Crystal record: In2Al3P3As2 (Imm2)

The starting structure is that of AlP (F-43m), with 2/5 of the Al replaced by In and 2/5 of the P replaced by As in one ordered arrangement.

Structure relaxed by HSE06 in our DFT code. Relaxed separately: r2SCAN (our DFT code) and the machine-learned potential MACE-MPA-0.

Computing times, on virtual CPUs of a shared AMD EPYC server
Method | k-points | One run
HSE06 (our DFT code) | 6×6×6 | 85 s on 6 CPUs
HSE06 (VASP) | 4×4×4 | not given
r2SCAN (our DFT code) | 6×6×6 | 90 s on 1 CPU
r2SCAN+D3(BJ)-ATM (our DFT code) | 6×6×6 | 59 s on 1 CPU
MACE-MPA-0 | n/a | under 1 s on 1 CPU
One run is the wall time to compute the 10-atom cell from scratch, at fixed geometry with those k-points, plus any analysis of its bands, orbitals and charges, which differs between methods. Semilocal runs correct the energies, forces and stresses of HSE06 (VASP) for a coarse k-mesh, and a single run's time leaves them out.

The formation energy's elemental references include orthorhombic P.

Property | Method and value
Band gap (eV) | HSE06 gives 1.97, r2SCAN gives 1.66
Formation energy (eV/atom) | HSE06 gives −0.534, r2SCAN gives −0.555, MACE-MPA-0 gives −0.425
Volume per atom (Å³) | HSE06 gives 23.40, r2SCAN gives 23.42, MACE-MPA-0 gives 23.88
Bulk modulus (GPa) | MACE-MPA-0 gives 78

In HSE06 the gap is nearly direct; the valence edge is mainly As p and P p. Local-orbital LDA in the program CP2K disagrees on the band gap, giving 1.11 eV.

At 0 K, PBEsol in our DFT code finds no imaginary vibration at the zone centre.

The crystal is orthorhombic (Imm2). Its primitive cell in POSCAR format:
In2Al3P3As2
1.0
0 -4.0336 0
-4.0539 0 0
2.0269 -2.0168 -14.3122
Al P As In
3 3 2 2
Direct
0.4012 0.5988 0.1976
0.1971 0.8029 0.6058
0.6056 0.3944 0.7888
0.9464 0.5536 0.1071
0.7422 0.7578 0.5157
0.1515 0.3485 0.6969
0.3529 0.1471 0.2942
0.5573 0.9427 0.8854
0.0001 0.9999 0.9998
0.7957 0.2043 0.4087